Relaxed structures: Ni2Zn2Ge

In Ni2Zn2Ge, every Zn atom was replaced by Cu, Ga or In. Each began in the structure of Ni2Zn2Ge, and the atoms and the lattice relaxed within its symmetry.

Ni2Cu2Ge (P-3m1), relaxed in PBEsol:
{"group": "P-3m1", "cell": {"a": 3.884, "c": 4.841}, "sites": [["Cu", "2d", "1/3", "2/3", 0.6283], ["Ge", "1a", 0, 0, 0], ["Ni", "2d", "1/3", "2/3", 0.1345]]}

Ni2Ga2Ge (P-3m1), relaxed in PBEsol:
{"group": "P-3m1", "cell": {"a": 4.01, "c": 4.897}, "sites": [["Ga", "2d", "1/3", "2/3", 0.6354], ["Ge", "1a", 0, 0, 0], ["Ni", "2d", "1/3", "2/3", 0.1425]]}

Ni2In2Ge (P-3m1), relaxed in PBEsol:
{"group": "P-3m1", "cell": {"a": 4.15, "c": 5.39}, "sites": [["Ge", "1a", 0, 0, 0], ["In", "2d", "1/3", "2/3", 0.6453], ["Ni", "2d", "1/3", "2/3", 0.131]]}

Ni2Cu2Ge (P-3m1), held on the lattice of Ni2Zn2Ge, relaxed in r2SCAN:
{"group": "P-3m1", "cell": {"a": 3.946, "c": 4.984}, "sites": [["Cu", "2d", "1/3", "2/3", 0.6272], ["Ge", "1a", 0, 0, 0], ["Ni", "2d", "1/3", "2/3", 0.1307]]}

Ni2Cu2Ge (P-3m1), held on the lattice of Ni2Zn2Ge, relaxed in PBEsol:
{"group": "P-3m1", "cell": {"a": 3.935, "c": 4.966}, "sites": [["Cu", "2d", "1/3", "2/3", 0.6274], ["Ge", "1a", 0, 0, 0], ["Ni", "2d", "1/3", "2/3", 0.1316]]}
